Crystal record: RhCuAs (F-43m)

This crystal was built from RhNiAs (F-43m) by replacing Ni by Cu.

Our DFT code relaxed the cell in PBEsol, with our DFT code's soft PAW datasets, plane waves to 420 eV, Gaussian smearing of 0.1 eV.

Computing times, on virtual CPUs of a shared AMD EPYC server
Method | k-points | One run
PBEsol (our DFT code) | 12×12×12 | 22 s on 1 CPU
r2SCAN (our DFT code) | 12×12×12 | 30 s on 1 CPU
HSE06 (our DFT code) | 10×10×10 | 41 s on 4 CPUs
HSEsol+SOC (our DFT code) | 10×10×10 | 66 s on 16 CPUs
One run is the wall time to compute the 3-atom cell from scratch, at fixed geometry with those k-points, plus any analysis of its bands, orbitals and charges, which differs between methods.

The plasma energy is the unscreened one, from the bands' slopes on the Fermi surface, which was sampled on a fine grid of its own, and not on the k-mesh. It is not the plasmon's energy, which is shifted by transitions between bands. Among metals that have been measured, Drude fits to optical data mostly come within 10% of such values for simple and noble metals. They are up to about 40% lower for transition metals and their compounds, and lower still for strongly correlated ones. The product ρλ of resistivity and mean free path follows from the Fermi surface alone, which was sampled on a fine grid of its own, and not on the k-mesh. It assumes one mean free path λ for all electrons, and gives neither ρ nor λ by itself. The smaller it is, the less resistivity a thin film's or wire's surfaces add. As a guide to real films it is rough: among metals that have been measured, fits to resistivity against thickness match it for some, and are larger for most, at times tenfold.

The crystal is cubic (F-43m). Its primitive cell in fractional coordinates:
a, b, c = 3.993, 3.993, 3.993 Å; α, β, γ = 60°, 60°, 60°
Cu 0 0 0
As 0.75 0.75 0.75
Rh 0.5 0.5 0.5

At 0 K, PBEsol finds an imaginary vibration in a supercell of 192 atoms, which may only come from too few k-points, though AM05 in the program VASP finds no imaginary vibration at the zone centre.

Property | PBEsol
Formation energy (eV/atom) | −0.088
Volume per atom (Å³) | 15.01
Drude plasma energy (mean over directions), in eV | 6.87
Resistivity times mean free path, ρλ (mean over directions), in 10⁻¹⁶ Ω m² | 7.1

It has no band gap in PBEsol, and the states at the Fermi level are mainly Rh d and As p. It has none in HSE06 or HSEsol+SOC either.